Relaxed structures: MoSSe

In MoSSe, every Mo atom was replaced by Ta, W or Pt. Each began in the structure of MoSSe, and the atoms and the lattice relaxed within its symmetry.

PtSSe (P-6m2), held on the lattice of MoSSe, relaxed in PBE+D3(BJ):
{"group": "P-6m2", "cell": {"a": 3.211, "c": 12.41}, "sites": [["Pt", "1b", 0, 0, 0.5], ["Pt", "1c", "1/3", "2/3", 0], ["S", "2g", 0, 0, 0.1266], ["Se", "2h", "1/3", "2/3", 0.3559]]}
